Relaxed structures: TiTaGe2

Films of TiTaGe2 with (010) faces were cut to different thicknesses. Each has the bulk's composition, and bare surfaces. Indices refer to the conventional cell of the ordered crystal (Amm2). On the hexagonal axes of the simpler crystal in which Ti and Ta aren't told apart, (010) is of the type {11-20}. The in-plane lattice was held at the bulk's, and all atoms relaxed.

The (010) surface of TiTaGe2 (Amm2), 4.5 Å film, relaxed in PBEsol (VASP):
12
Lattice="5.1153 0 0 0 8.4022 0 0 0 15.9977" pbc="T T F"
Ge 4.406 2.136 6.605
Ge 4.406 6.266 6.605
Ta 2.815 0 6.75
Ti 2.83 4.201 6.718
Ta 0.121 0 7.999
Ge 1.788 2.154 7.999
Ti 0.081 4.201 7.999
Ge 1.788 6.248 7.999
Ta 2.815 0 9.248
Ti 2.83 4.201 9.279
Ge 4.406 2.136 9.392
Ge 4.406 6.266 9.392

The (010) surface of TiTaGe2 (Amm2), 6.0 Å film, relaxed in PBEsol (VASP):
16
Lattice="5.1153 0 0 0 8.4022 0 0 0 17.4966" pbc="T T F"
Ti 2.898 4.201 6.547
Ge 4.427 2.136 6.627
Ge 4.427 6.266 6.627
Ta 2.859 0 6.763
Ge 1.768 2.179 7.709
Ge 1.768 6.224 7.709
Ta 0.173 0 8.004
Ti 0.065 4.201 8.059
Ti 2.623 4.201 9.437
Ta 2.73 0 9.492
Ge 4.325 2.179 9.788
Ge 4.325 6.224 9.788
Ta 0.301 0 10.733
Ge 1.869 2.136 10.87
Ti 0.34 4.201 10.949
Ge 1.869 6.266 10.87

The (010) surface of TiTaGe2 (Amm2), 7.5 Å film, relaxed in PBEsol (VASP):
20
Lattice="5.1153 0 0 0 8.4022 0 0 0 18.9954" pbc="T T F"
Ge 4.454 2.135 6.566
Ge 4.454 6.267 6.566
Ta 2.926 0 6.733
Ti 2.888 4.201 6.679
Ge 1.811 2.141 7.825
Ge 1.811 6.261 7.825
Ta 0.14 0 8.009
Ti 0.116 4.201 8.013
Ta 2.628 0 9.498
Ge 4.299 2.134 9.498
Ti 2.647 4.201 9.498
Ge 4.299 6.269 9.498
Ta 0.14 0 10.987
Ti 0.116 4.201 10.983
Ge 1.811 2.141 11.17
Ge 1.811 6.261 11.17
Ta 2.926 0 12.262
Ti 2.888 4.201 12.317
Ge 4.454 2.135 12.43
Ge 4.454 6.267 12.43

The (010) surface of TiTaGe2 (Amm2), 9.0 Å film, relaxed in PBEsol (VASP):
24
Lattice="5.1153 0 0 0 8.4022 0 0 0 20.4943" pbc="T T F"
Ge 4.453 2.135 6.601
Ge 4.453 6.267 6.601
Ti 2.906 4.201 6.671
Ta 2.91 0 6.768
Ge 1.787 2.147 7.791
Ge 1.787 6.255 7.791
Ta 0.149 0 8.013
Ti 0.116 4.201 8.057
Ti 2.686 4.201 9.445
Ta 2.665 0 9.476
Ge 4.39 2.133 9.594
Ge 4.39 6.269 9.594
Ge 1.832 2.133 10.9
Ge 1.832 6.269 10.9
Ta 0.107 0 11.018
Ti 0.129 4.201 11.049
Ti 2.674 4.201 12.437
Ta 2.706 0 12.481
Ge 4.345 2.147 12.703
Ge 4.345 6.255 12.703
Ta 0.352 0 13.726
Ti 0.348 4.201 13.824
Ge 1.895 2.135 13.893
Ge 1.895 6.267 13.893
